Relaxed structures from a DFT study of interstitial B in ZrO2 (Pca21)

They can include metastable forms and reference structures, such as a clean host or a free molecule. Learned potentials proposed many of the starting structures, and made any amorphous part.

A periodic cell (BO64Zr32, charge +3), relaxed in r2SCAN:
97
Lattice="10.5722 0 0 5.2861 -10.1442 0 5.2861 0 -10.1948" pbc="T T T"
O 14.6 -4.951 -8.997
O 14.652 -9.959 -8.884
O 19.923 -9.911 -8.919
O 12.02 -5.617 -8.861
O 17.271 -5.247 -8.916
O 9.309 -4.833 -8.916
O 11.986 -0.214 -8.922
O 6.684 -0.145 -8.918
B 12.36 -6.901 -8.455
O 16.495 -7.946 -8.385
O 8.607 -7.271 -8.368
O 13.671 -7.274 -8.384
O 11.28 -3.021 -8.395
O 5.967 -2.871 -8.379
O 8.627 -2.152 -8.366
O 13.904 -2.181 -8.387
O 11.365 -7.825 -8.26
Zr 7.71 -3.831 -7.656
Zr 5.082 -1.175 -7.666
Zr 18.295 -8.978 -7.643
Zr 15.729 -6.216 -7.64
Zr 13.074 -3.845 -7.61
Zr 10.446 -1.256 -7.649
Zr 13.118 -9.214 -7.534
Zr 10.119 -6.148 -7.51
O 9.144 -9.941 -6.377
O 11.73 -5.267 -6.387
O 6.438 -5.25 -6.362
O 14.396 -4.921 -6.395
O 6.514 -0.234 -6.374
O 11.782 -0.192 -6.37
O 14.466 -10.064 -6.325
O 9.022 -4.884 -6.336
O 15.103 -7.318 -5.912
O 12.513 -2.868 -5.864
O 4.547 -2.19 -5.863
O 9.857 -2.247 -5.853
O 12.517 -8.001 -5.836
O 7.194 -7.947 -5.834
O 9.795 -7.254 -5.756
O 7.197 -2.89 -5.806
Zr 10.741 -8.958 -5.106
Zr 16.019 -8.958 -5.09
Zr 13.373 -6.294 -5.101
Zr 5.407 -3.861 -5.094
Zr 10.741 -3.883 -5.08
Zr 13.373 -1.16 -5.1
Zr 8.011 -6.274 -5.013
Zr 8.095 -1.247 -5.042
O 9.359 -4.885 -3.859
O 14.648 -9.956 -3.809
O 9.343 -9.912 -3.819
O 6.679 -5.222 -3.805
O 12.023 -5.246 -3.835
O 14.636 -4.889 -3.831
O 6.701 -0.18 -3.831
O 12.004 -0.171 -3.814
O 6.024 -7.917 -3.304
O 11.303 -7.937 -3.315
O 13.951 -7.266 -3.292
O 11.308 -2.871 -3.291
O 6.005 -2.84 -3.289
O 3.378 -2.176 -3.301
O 8.671 -2.177 -3.258
O 8.613 -7.181 -3.146
Zr 13.063 -8.959 -2.569
Zr 10.487 -6.219 -2.623
Zr 13.078 -3.867 -2.566
Zr 7.751 -3.841 -2.587
Zr 10.444 -1.173 -2.556
Zr 5.125 -1.143 -2.574
Zr 7.772 -8.945 -2.539
Zr 5.12 -6.248 -2.549
O 9.252 -4.773 -1.38
O 9.164 -9.938 -1.256
O 14.465 -9.927 -1.28
O 11.828 -5.254 -1.282
O 6.55 -5.231 -1.272
O 3.883 -4.872 -1.279
O 1.236 -0.157 -1.276
O 6.53 -0.194 -1.284
O 9.906 -7.24 -0.751
O 12.511 -7.959 -0.73
O 7.206 -7.915 -0.692
O 4.582 -7.246 -0.712
O 1.949 -2.859 -0.733
O 7.223 -2.889 -0.718
O 4.574 -2.179 -0.739
O 9.887 -2.143 -0.705
Zr 8.245 -6.177 -0.313
Zr 5.415 -8.975 -0.064
Zr 5.408 -3.842 -0.06
Zr 10.76 -8.98 -0.011
Zr 13.364 -6.245 -0.023
Zr 10.759 -3.86 -0.028
Zr 2.8 -1.159 -0.009
Zr 8.103 -1.177 -0.034

A periodic cell (BO64Zr32, charge +1), relaxed in r2SCAN:
97
Lattice="10.5722 0 0 5.2861 -10.1442 0 5.2861 0 -10.1948" pbc="T T T"
O 6.709 -0.084 -8.974
O 14.659 -9.96 -8.925
O 11.996 -5.288 -8.881
O 17.3 -5.298 -8.922
O 9.343 -4.942 -8.927
O 14.641 -4.872 -8.924
O 11.998 -0.213 -8.939
O 20.006 -9.727 -8.849
B 10.059 -8.373 -8.532
O 16.583 -7.945 -8.354
O 6.002 -2.88 -8.378
O 11.289 -2.913 -8.366
O 8.641 -2.191 -8.371
O 13.943 -2.102 -8.398
O 8.858 -7.443 -8.309
O 13.82 -7.268 -8.34
Zr 15.684 -6.242 -7.652
Zr 7.761 -3.889 -7.673
Zr 13.098 -3.845 -7.658
Zr 5.176 -1.169 -7.661
Zr 10.402 -1.21 -7.666
Zr 13.077 -9.011 -7.605
Zr 18.219 -9.036 -7.588
Zr 10.467 -6.109 -7.531
O 10.969 -8.258 -7.428
O 9.143 -9.962 -6.372
O 14.45 -9.967 -6.384
O 6.524 -5.272 -6.392
O 9.196 -4.853 -6.404
O 14.462 -4.87 -6.384
O 6.575 -0.296 -6.369
O 11.767 -0.189 -6.381
O 11.86 -5.222 -6.339
O 4.605 -2.192 -5.867
O 7.247 -7.968 -5.78
O 15.198 -7.233 -5.82
O 7.262 -2.93 -5.818
O 12.53 -2.86 -5.844
O 9.887 -2.178 -5.806
O 12.648 -8.028 -5.657
O 9.919 -7.063 -5.563
Zr 10.774 -8.899 -5.186
Zr 16.007 -8.951 -5.079
Zr 8.096 -6.242 -5.073
Zr 13.41 -6.246 -5.082
Zr 5.468 -3.879 -5.122
Zr 10.761 -3.859 -5.071
Zr 8.092 -1.201 -5.098
Zr 13.411 -1.182 -5.105
O 9.377 -9.924 -3.855
O 12.004 -0.183 -3.878
O 14.638 -9.957 -3.838
O 6.704 -5.254 -3.821
O 12.008 -5.244 -3.813
O 14.647 -4.857 -3.837
O 9.34 -4.833 -3.82
O 6.706 -0.174 -3.843
O 13.938 -7.231 -3.277
O 6.014 -2.867 -3.293
O 11.305 -2.882 -3.272
O 3.374 -2.167 -3.287
O 8.647 -2.187 -3.258
O 5.981 -8 -3.217
O 11.271 -7.959 -3.232
O 8.601 -7.206 -3.207
Zr 7.831 -8.987 -2.618
Zr 13.036 -8.938 -2.596
Zr 10.408 -6.252 -2.577
Zr 5.132 -6.228 -2.587
Zr 7.773 -3.893 -2.565
Zr 13.077 -3.865 -2.556
Zr 5.151 -1.157 -2.582
Zr 10.421 -1.196 -2.594
O 1.35 -0.315 -1.375
O 14.422 -9.996 -1.321
O 9.195 -9.925 -1.287
O 11.82 -5.276 -1.283
O 6.512 -5.248 -1.26
O 3.879 -4.851 -1.288
O 9.165 -4.862 -1.275
O 6.525 -0.185 -1.29
O 4.513 -7.218 -0.852
O 7.25 -7.946 -0.768
O 12.531 -7.965 -0.704
O 9.887 -7.228 -0.683
O 1.969 -2.921 -0.691
O 7.225 -2.876 -0.723
O 4.598 -2.181 -0.731
O 9.889 -2.175 -0.719
Zr 5.476 -8.923 -0.372
Zr 13.378 -6.23 -0.071
Zr 8.084 -1.211 -0.055
Zr 10.749 -8.955 -0.026
Zr 8.099 -6.251 -0.021
Zr 5.437 -3.89 -0.006
Zr 10.755 -3.889 -0.027
Zr 2.82 -1.16 -0.027

A periodic cell (BO64Zr32, charge -1), relaxed in r2SCAN:
97
Lattice="10.5722 0 0 5.2861 -10.1442 0 5.2861 0 -10.1948" pbc="T T T"
Zr 10.813 -9.052 -10.163
Zr 18.691 -6.271 -10.191
Zr 13.34 -1.16 -10.178
Zr 15.985 -8.871 -10.111
Zr 13.473 -6.347 -10.05
Zr 8.009 -1.117 -10.134
O 14.695 -10.09 -8.863
O 19.891 -9.948 -8.899
O 11.979 -5.26 -8.921
O 17.29 -5.294 -8.913
O 9.365 -4.895 -8.914
O 14.636 -4.862 -8.894
O 11.998 -0.161 -8.914
O 6.522 -0.455 -8.826
O 11.313 -7.956 -8.427
O 11.287 -2.897 -8.396
O 13.884 -2.194 -8.351
O 16.513 -7.963 -8.27
O 8.632 -7.254 -8.339
O 5.93 -2.995 -8.283
O 8.622 -2.234 -8.35
O 13.877 -7.058 -8.033
Zr 13.082 -8.965 -7.807
Zr 10.42 -6.256 -7.66
Zr 13.051 -3.931 -7.655
Zr 18.351 -8.973 -7.638
Zr 15.716 -6.203 -7.586
Zr 7.758 -3.899 -7.646
Zr 5.073 -1.237 -7.604
Zr 10.434 -1.239 -7.618
O 14.435 -9.938 -6.388
O 11.797 -5.262 -6.368
O 9.168 -4.888 -6.366
O 6.511 -0.173 -6.363
O 11.802 -0.201 -6.396
O 9.142 -9.973 -6.334
O 6.54 -5.277 -6.329
O 14.461 -4.83 -6.322
O 9.873 -7.28 -5.852
O 7.245 -7.997 -5.771
O 12.5 -7.959 -5.798
O 7.217 -2.886 -5.807
O 12.486 -2.881 -5.842
O 9.86 -2.185 -5.793
O 15.2 -7.202 -5.722
O 4.583 -2.193 -5.734
Zr 15.973 -8.982 -5.16
Zr 10.768 -8.959 -5.097
Zr 8.113 -6.269 -5.102
Zr 13.387 -6.285 -5.104
Zr 5.462 -3.915 -5.073
Zr 10.734 -3.9 -5.093
Zr 8.069 -1.159 -5.125
Zr 13.373 -1.223 -5.102
O 11.932 -0.232 -3.903
O 9.343 -9.968 -3.751
O 14.611 -9.951 -3.827
O 6.733 -5.271 -3.798
O 12.008 -5.25 -3.826
O 9.36 -4.89 -3.815
O 14.656 -4.887 -3.776
O 6.707 -0.2 -3.806
O 5.964 -7.964 -3.338
O 11.277 -7.944 -3.267
O 8.668 -7.278 -3.317
O 5.983 -2.894 -3.261
O 11.266 -2.898 -3.268
O 3.322 -2.176 -3.253
O 8.6 -2.211 -3.279
O 13.897 -7.253 -3.23
Zr 7.686 -8.968 -2.77
Zr 5.149 -1.249 -2.556
Zr 10.348 -1.213 -2.568
Zr 13.023 -8.952 -2.519
Zr 5.131 -6.271 -2.516
Zr 10.433 -6.235 -2.539
Zr 7.781 -3.927 -2.512
Zr 13.048 -3.885 -2.525
O 1.192 -0.22 -1.371
O 14.382 -10.001 -1.277
O 6.478 -5.223 -1.26
O 11.832 -5.236 -1.283
O 9.158 -4.861 -1.253
O 6.378 -0.127 -1.263
O 3.867 -4.872 -1.247
O 8.925 -9.555 -1.062
O 7.182 -7.87 -0.988
O 12.519 -7.964 -0.675
O 4.589 -7.297 -0.712
O 10.029 -7.081 -0.678
O 1.897 -2.866 -0.703
O 7.166 -2.828 -0.75
O 9.833 -2.196 -0.705
O 4.522 -2.104 -0.746
B 8.025 -8.718 -0.124
Zr 5.43 -3.867 -0.02
Zr 10.74 -3.889 0

A periodic cell (BO64Zr32, atomic moments summing to 0.7 μB), relaxed in r2SCAN:
97
Lattice="10.5722 0 0 5.2861 -10.1442 0 5.2861 0 -10.1948" pbc="T T T"
Zr 10.74 -9.034 -10.153
Zr 18.69 -6.256 -10.187
Zr 16.032 -3.881 -10.19
Zr 13.344 -1.18 -10.172
Zr 16.043 -8.892 -10.104
Zr 13.433 -6.226 -10.083
Zr 8.026 -1.166 -10.121
O 14.711 -10.068 -8.863
O 19.908 -9.954 -8.89
O 17.286 -5.287 -8.914
O 11.98 -5.239 -8.907
O 9.365 -4.893 -8.911
O 14.626 -4.843 -8.898
O 12.024 -0.154 -8.908
O 6.565 -0.408 -8.83
O 11.294 -7.954 -8.426
O 8.638 -7.258 -8.35
O 11.288 -2.879 -8.401
O 8.625 -2.232 -8.356
O 16.553 -7.961 -8.277
O 5.948 -2.973 -8.299
O 13.893 -2.187 -8.344
O 13.906 -7.11 -8.154
Zr 13.063 -8.979 -7.797
Zr 18.366 -8.968 -7.616
Zr 10.417 -6.257 -7.648
Zr 15.706 -6.218 -7.606
Zr 7.759 -3.907 -7.637
Zr 13.047 -3.904 -7.632
Zr 5.092 -1.231 -7.602
Zr 10.438 -1.227 -7.607
O 14.427 -9.946 -6.384
O 11.79 -5.257 -6.36
O 9.162 -4.891 -6.358
O 6.509 -0.178 -6.359
O 11.801 -0.198 -6.389
O 9.152 -9.978 -6.327
O 6.534 -5.287 -6.337
O 14.449 -4.854 -6.336
O 9.86 -7.284 -5.852
O 7.242 -8.004 -5.753
O 12.49 -7.948 -5.828
O 15.178 -7.222 -5.759
O 7.212 -2.891 -5.808
O 12.481 -2.883 -5.826
O 9.854 -2.192 -5.794
O 4.576 -2.206 -5.749
Zr 15.964 -8.984 -5.156
Zr 10.766 -8.957 -5.099
Zr 8.108 -6.271 -5.097
Zr 13.376 -6.285 -5.101
Zr 5.455 -3.928 -5.09
Zr 10.723 -3.904 -5.08
Zr 8.072 -1.165 -5.121
Zr 13.374 -1.22 -5.097
O 11.926 -0.243 -3.891
O 9.345 -9.973 -3.753
O 14.612 -9.953 -3.818
O 6.721 -5.274 -3.797
O 11.999 -5.26 -3.818
O 9.354 -4.897 -3.802
O 14.647 -4.887 -3.786
O 6.706 -0.201 -3.806
O 5.961 -7.961 -3.334
O 11.281 -7.948 -3.264
O 8.671 -7.279 -3.307
O 5.99 -2.903 -3.272
O 11.267 -2.899 -3.252
O 8.61 -2.205 -3.272
O 13.904 -7.257 -3.239
O 3.331 -2.182 -3.247
Zr 7.685 -8.971 -2.783
Zr 5.16 -1.259 -2.573
Zr 10.36 -1.205 -2.554
Zr 13.031 -8.96 -2.529
Zr 5.124 -6.265 -2.528
Zr 10.426 -6.25 -2.529
Zr 7.78 -3.916 -2.531
Zr 13.045 -3.896 -2.538
O 14.376 -9.993 -1.26
O 11.819 -5.244 -1.272
O 3.872 -4.87 -1.251
O 1.189 -0.179 -1.334
O 6.382 -0.13 -1.262
O 6.494 -5.237 -1.246
O 9.151 -4.86 -1.245
O 8.914 -9.557 -1.051
O 7.22 -7.858 -0.982
O 7.169 -2.838 -0.755
O 12.516 -7.952 -0.685
O 4.593 -7.298 -0.719
O 1.914 -2.869 -0.701
O 9.843 -2.19 -0.697
O 4.53 -2.096 -0.743
O 9.96 -7.129 -0.645
B 8.017 -8.731 -0.175
Zr 5.429 -3.859 -0.013

A periodic cell (BO64Zr32, charge +2, atomic moments summing to 0.7 μB), relaxed in r2SCAN:
97
Lattice="10.5722 0 0 5.2861 -10.1442 0 5.2861 0 -10.1948" pbc="T T T"
Zr 10.693 -9.006 -10.173
Zr 18.682 -6.257 -10.191
Zr 10.689 -3.843 -10.187
Zr 13.382 -1.217 -10.186
Zr 13.323 -6.037 -10.109
Zr 8.072 -1.233 -10.14
Zr 16.192 -9.016 -10.023
O 14.65 -10.044 -8.853
O 19.958 -9.974 -8.902
O 17.266 -5.292 -8.918
O 11.963 -5.195 -8.881
O 9.349 -4.905 -8.911
O 14.614 -4.851 -8.918
O 6.717 -0.182 -8.924
O 12.061 -0.221 -8.849
O 11.315 -7.93 -8.423
O 8.646 -7.289 -8.376
O 13.928 -7.236 -8.397
O 5.998 -2.901 -8.381
O 11.266 -2.87 -8.377
O 8.622 -2.253 -8.393
O 16.603 -7.969 -8.268
O 13.923 -2.189 -8.339
Zr 13.062 -8.954 -7.653
Zr 18.383 -8.967 -7.57
Zr 10.396 -6.277 -7.636
Zr 15.67 -6.252 -7.632
Zr 7.754 -3.931 -7.636
Zr 13.033 -3.845 -7.595
Zr 5.139 -1.217 -7.633
Zr 10.401 -1.213 -7.605
O 6.494 -5.301 -6.353
O 11.77 -5.271 -6.355
O 9.131 -4.909 -6.358
O 14.425 -4.897 -6.368
O 6.503 -0.198 -6.371
O 11.776 -0.2 -6.365
O 9.161 -9.994 -6.348
O 14.405 -9.973 -6.344
O 12.482 -7.958 -5.844
O 9.829 -7.296 -5.842
O 15.121 -7.277 -5.836
O 7.192 -2.906 -5.821
O 12.469 -2.902 -5.799
O 4.557 -2.226 -5.818
O 9.826 -2.207 -5.805
O 7.226 -8.027 -5.71
Zr 10.734 -8.972 -5.102
Zr 15.946 -8.994 -5.135
Zr 8.07 -6.278 -5.085
Zr 13.353 -6.269 -5.102
Zr 5.435 -3.92 -5.103
Zr 10.696 -3.906 -5.094
Zr 8.057 -1.206 -5.091
Zr 13.374 -1.226 -5.117
O 11.906 -0.277 -3.883
O 9.308 -9.976 -3.818
O 14.597 -9.965 -3.804
O 6.677 -5.276 -3.798
O 11.964 -5.277 -3.825
O 9.319 -4.903 -3.82
O 14.603 -4.879 -3.821
O 6.674 -0.201 -3.812
O 5.951 -7.979 -3.268
O 11.272 -7.959 -3.289
O 8.626 -7.287 -3.27
O 13.908 -7.263 -3.265
O 5.977 -2.886 -3.265
O 3.331 -2.182 -3.252
O 8.605 -2.205 -3.254
O 11.244 -2.922 -3.241
Zr 7.644 -9.025 -2.792
Zr 10.411 -6.251 -2.606
Zr 5.086 -6.247 -2.554
Zr 13.027 -3.897 -2.566
Zr 5.14 -1.211 -2.574
Zr 13.036 -8.971 -2.54
Zr 7.75 -3.903 -2.549
Zr 10.374 -1.205 -2.547
O 14.418 -9.969 -1.251
O 11.772 -5.298 -1.272
O 3.856 -4.873 -1.268
O 9.158 -4.899 -1.267
O 1.222 -0.134 -1.317
O 9.081 -9.717 -1.228
O 6.489 -5.275 -1.238
O 6.507 -0.22 -1.248
O 9.773 -7.374 -0.782
B 8.821 -8.415 -0.66
O 7.48 -7.999 -0.67
O 12.521 -7.939 -0.722
O 4.651 -7.274 -0.721
O 1.935 -2.897 -0.721
O 7.213 -2.921 -0.703
O 9.867 -2.192 -0.703
O 4.563 -2.1 -0.734
Zr 10.755 -3.894 -0.014

A periodic cell (BO64Zr32, charge +3), relaxed in r2SCAN:
97
Lattice="10.5722 0 0 5.2861 -10.1442 0 5.2861 0 -10.1948" pbc="T T T"
O 17.3 -5.282 -8.967
O 14.727 -4.736 -8.958
O 19.909 -10.079 -8.908
O 14.629 -9.957 -8.919
O 11.94 -5.334 -8.918
O 9.357 -4.932 -8.938
O 6.708 -0.259 -8.895
O 12.013 -0.278 -8.912
O 11.284 -8.036 -8.351
O 16.57 -8.023 -8.377
O 8.653 -7.325 -8.399
O 11.229 -2.876 -8.379
O 8.578 -2.213 -8.35
O 13.944 -7.176 -8.34
O 16.372 -3.064 -8.206
O 14.11 -2.485 -8.194
B 15.06 -3.637 -7.99
Zr 13.078 -8.959 -7.671
Zr 18.334 -9.015 -7.667
Zr 10.382 -6.343 -7.656
Zr 15.79 -6.345 -7.646
Zr 7.834 -3.977 -7.643
Zr 12.703 -3.945 -7.555
Zr 10.373 -1.153 -7.626
Zr 5.191 -1.063 -7.552
O 14.752 -4.378 -6.731
O 9.172 -9.953 -6.388
O 14.463 -9.93 -6.364
O 6.573 -5.296 -6.369
O 9.178 -4.917 -6.371
O 6.566 -0.161 -6.353
O 11.804 -0.208 -6.369
O 11.795 -5.322 -6.319
O 7.194 -7.968 -5.861
O 12.52 -8 -5.833
O 9.862 -7.293 -5.813
O 15.13 -7.142 -5.814
O 7.266 -2.888 -5.834
O 12.464 -2.913 -5.757
O 9.876 -2.192 -5.809
O 4.681 -2.049 -5.664
Zr 10.735 -8.979 -5.072
Zr 16.04 -8.957 -5.101
Zr 8.089 -6.291 -5.099
Zr 5.545 -3.841 -5.081
Zr 8.122 -1.188 -5.086
Zr 13.399 -1.194 -5.084
Zr 13.309 -6.413 -4.951
Zr 10.683 -3.897 -5.016
O 14.628 -4.92 -3.963
O 9.336 -9.956 -3.817
O 14.642 -9.961 -3.812
O 6.729 -5.262 -3.819
O 11.977 -5.273 -3.817
O 9.338 -4.93 -3.808
O 6.703 -0.225 -3.812
O 11.983 -0.202 -3.826
O 6.015 -7.961 -3.292
O 11.341 -7.969 -3.303
O 8.651 -7.303 -3.265
O 3.343 -2.194 -3.26
O 8.656 -2.211 -3.269
O 13.931 -7.292 -3.222
O 6.012 -2.927 -3.202
O 11.267 -2.945 -3.183
Zr 7.775 -8.998 -2.55
Zr 5.168 -6.256 -2.593
Zr 10.403 -6.318 -2.567
Zr 13.102 -3.923 -2.606
Zr 5.122 -1.208 -2.568
Zr 13.068 -9.042 -2.535
Zr 7.793 -3.911 -2.531
Zr 10.426 -1.196 -2.548
O 9.184 -9.976 -1.276
O 14.455 -10.009 -1.26
O 11.873 -5.354 -1.341
O 6.538 -5.308 -1.282
O 3.908 -4.91 -1.335
O 9.199 -4.939 -1.283
O 6.552 -0.262 -1.276
O 1.239 -0.212 -1.26
O 7.24 -7.991 -0.689
O 12.523 -8.027 -0.71
O 4.612 -7.297 -0.741
O 9.883 -7.29 -0.701
O 7.251 -2.959 -0.658
O 1.975 -2.931 -0.706
O 4.592 -2.211 -0.72
O 9.875 -2.234 -0.708
Zr 10.829 -3.967 -0.215
Zr 5.432 -3.939 -0.054
Zr 5.449 -8.998 -0.001
Zr 10.758 -9.015 -0.032
Zr 8.092 -6.309 -0.017
Zr 13.415 -6.308 -0.047
Zr 2.833 -1.206 -0.01
Zr 8.102 -1.231 -0.035

A periodic cell (BO64Zr32, charge +3), relaxed in r2SCAN:
97
Lattice="10.5722 0 0 5.2861 -10.1442 0 5.2861 0 -10.1948" pbc="T T T"
Zr 10.739 -8.965 -10.188
Zr 13.336 -6.268 -10.159
Zr 13.39 -1.238 -10.157
O 17.311 -5.251 -8.95
O 11.968 -5.239 -8.955
O 9.35 -4.884 -8.957
O 14.643 -4.897 -8.976
O 19.953 -9.958 -8.902
O 14.632 -9.917 -8.932
O 6.732 -0.198 -8.938
O 11.998 -0.188 -8.925
O 16.572 -7.952 -8.397
O 8.668 -7.268 -8.414
O 6.024 -2.864 -8.4
O 11.299 -2.851 -8.395
O 8.668 -2.167 -8.405
O 13.978 -2.166 -8.356
O 11.335 -7.947 -8.34
O 13.893 -7.185 -8.232
Zr 13.111 -9.003 -7.75
Zr 18.347 -8.954 -7.67
Zr 10.406 -6.254 -7.681
Zr 15.786 -6.221 -7.73
Zr 7.801 -3.869 -7.695
Zr 13.041 -3.847 -7.743
Zr 10.426 -1.161 -7.674
Zr 5.171 -1.159 -7.636
O 14.608 -4.679 -6.516
O 11.826 -10.142 -6.385
O 9.137 -9.943 -6.374
O 14.436 -9.891 -6.361
O 6.573 -5.239 -6.397
O 11.879 -5.244 -6.433
O 9.193 -4.866 -6.401
O 11.797 -0.193 -6.375
O 9.846 -7.264 -5.858
O 7.243 -2.805 -5.879
O 7.203 -7.944 -5.836
O 15.159 -7.197 -5.841
O 12.542 -2.925 -5.821
O 9.882 -2.17 -5.837
O 4.646 -2.085 -5.77
Zr 13.61 -5.996 -5.37
O 12.392 -7.705 -5.202
Zr 10.711 -3.869 -5.181
Zr 10.623 -8.987 -5.116
Zr 16.044 -8.957 -5.113
Zr 8.091 -6.24 -5.131
Zr 5.539 -3.813 -5.143
Zr 13.371 -1.199 -5.118
Zr 8.102 -1.128 -5.097
O 14.607 -4.886 -3.912
O 14.658 -9.96 -3.795
O 9.329 -9.942 -3.817
B 12.304 -7.152 -3.82
O 11.976 -5.654 -3.838
O 6.701 -5.244 -3.844
O 9.325 -4.854 -3.843
O 6.686 -0.174 -3.821
O 11.986 -0.203 -3.83
O 5.933 -7.948 -3.278
O 8.624 -7.278 -3.288
O 13.664 -7.261 -3.251
O 11.282 -3.026 -3.32
O 5.998 -2.879 -3.279
O 3.331 -2.2 -3.27
O 8.64 -2.167 -3.291
O 11.294 -7.919 -3.124
Zr 5.138 -6.23 -2.563
Zr 7.748 -3.86 -2.567
Zr 13.051 -3.9 -2.553
Zr 10.449 -1.256 -2.567
Zr 5.096 -1.193 -2.566
Zr 7.737 -8.975 -2.54
Zr 10.229 -6.175 -2.458
Zr 13.118 -9.16 -2.439
O 9.153 -9.952 -1.288
O 6.471 -5.277 -1.305
O 11.762 -5.26 -1.297
O 3.853 -4.907 -1.322
O 9.081 -4.894 -1.272
O 1.209 -0.195 -1.283
O 6.526 -0.239 -1.278
O 14.476 -10.044 -1.235
O 4.568 -7.3 -0.799
O 1.946 -2.883 -0.788
O 9.865 -2.24 -0.769
O 7.224 -7.977 -0.697
O 12.541 -8.025 -0.686
O 9.831 -7.255 -0.67
O 7.229 -2.914 -0.703
O 4.58 -2.188 -0.749
Zr 10.759 -8.961 -0.028
Zr 13.381 -6.287 -0.038
Zr 5.428 -3.887 -0.034
Zr 10.745 -3.883 0
Zr 2.814 -1.196 -0.044

A periodic cell (BO64Zr32, charge +1), relaxed in r2SCAN:
97
Lattice="10.5722 0 0 5.2861 -10.1442 0 5.2861 0 -10.1948" pbc="T T T"
Zr 18.704 -6.249 -10.192
Zr 13.441 -6.074 -10.183
Zr 16.058 -3.865 -10.191
Zr 13.35 -1.193 -10.177
Zr 10.693 -9.026 -10.117
Zr 16.099 -8.879 -10.106
Zr 8.047 -1.194 -10.081
O 14.739 -10.054 -8.873
O 19.909 -9.971 -8.876
O 17.289 -5.302 -8.929
O 11.999 -5.247 -8.915
O 9.374 -4.9 -8.923
O 14.623 -4.856 -8.919
O 12.048 -0.159 -8.903
O 6.563 -0.453 -8.798
O 13.957 -7.286 -8.45
O 11.287 -7.989 -8.403
O 8.66 -7.276 -8.375
O 11.287 -2.883 -8.413
O 13.898 -2.207 -8.358
O 16.61 -7.963 -8.291
O 5.953 -3 -8.292
O 8.63 -2.234 -8.346
Zr 13.038 -9.04 -7.791
Zr 10.423 -6.272 -7.651
Zr 15.681 -6.258 -7.659
Zr 18.386 -8.973 -7.6
Zr 7.761 -3.931 -7.639
Zr 13.038 -3.897 -7.625
Zr 5.087 -1.26 -7.591
Zr 10.451 -1.224 -7.608
O 14.419 -9.972 -6.386
O 6.52 -5.324 -6.372
O 11.78 -5.263 -6.364
O 9.16 -4.908 -6.371
O 14.43 -4.913 -6.377
O 11.796 -0.2 -6.38
O 9.153 -10.004 -6.318
O 6.506 -0.211 -6.336
O 12.489 -7.95 -5.884
O 9.849 -7.304 -5.865
O 15.142 -7.269 -5.847
O 7.22 -2.924 -5.802
O 12.478 -2.888 -5.831
O 4.557 -2.243 -5.755
O 9.856 -2.202 -5.801
O 7.246 -8.023 -5.724
Zr 15.96 -8.991 -5.156
Zr 10.77 -8.968 -5.109
Zr 8.106 -6.273 -5.11
Zr 13.36 -6.298 -5.108
Zr 5.454 -3.955 -5.121
Zr 10.719 -3.906 -5.085
Zr 8.077 -1.188 -5.118
Zr 13.371 -1.23 -5.086
O 11.937 -0.239 -3.874
O 9.35 -9.968 -3.754
O 14.624 -9.955 -3.816
O 6.71 -5.278 -3.821
O 11.998 -5.26 -3.824
O 9.352 -4.899 -3.818
O 14.638 -4.888 -3.815
O 6.713 -0.204 -3.801
O 5.978 -7.949 -3.321
O 11.305 -7.939 -3.295
O 8.683 -7.258 -3.299
O 13.925 -7.267 -3.271
O 5.993 -2.903 -3.295
O 11.275 -2.893 -3.252
O 8.631 -2.192 -3.265
O 3.338 -2.175 -3.236
Zr 7.708 -8.944 -2.807
Zr 7.773 -3.896 -2.583
Zr 13.047 -3.896 -2.55
Zr 5.166 -1.262 -2.576
Zr 13.048 -8.97 -2.543
Zr 5.118 -6.255 -2.55
Zr 10.448 -6.251 -2.543
Zr 10.383 -1.195 -2.542
O 14.379 -9.988 -1.253
O 6.527 -5.246 -1.268
O 11.83 -5.247 -1.276
O 3.89 -4.872 -1.268
O 9.186 -4.805 -1.284
O 1.207 -0.115 -1.307
O 6.394 -0.129 -1.26
O 8.935 -9.568 -1.069
O 7.317 -7.844 -0.882
O 7.185 -2.852 -0.769
O 12.531 -7.943 -0.708
O 4.622 -7.302 -0.735
O 9.926 -7.154 -0.661
O 1.927 -2.866 -0.707
O 9.874 -2.166 -0.683
O 4.543 -2.104 -0.741
B 7.946 -8.904 -0.253
Zr 5.433 -3.853 -0.021
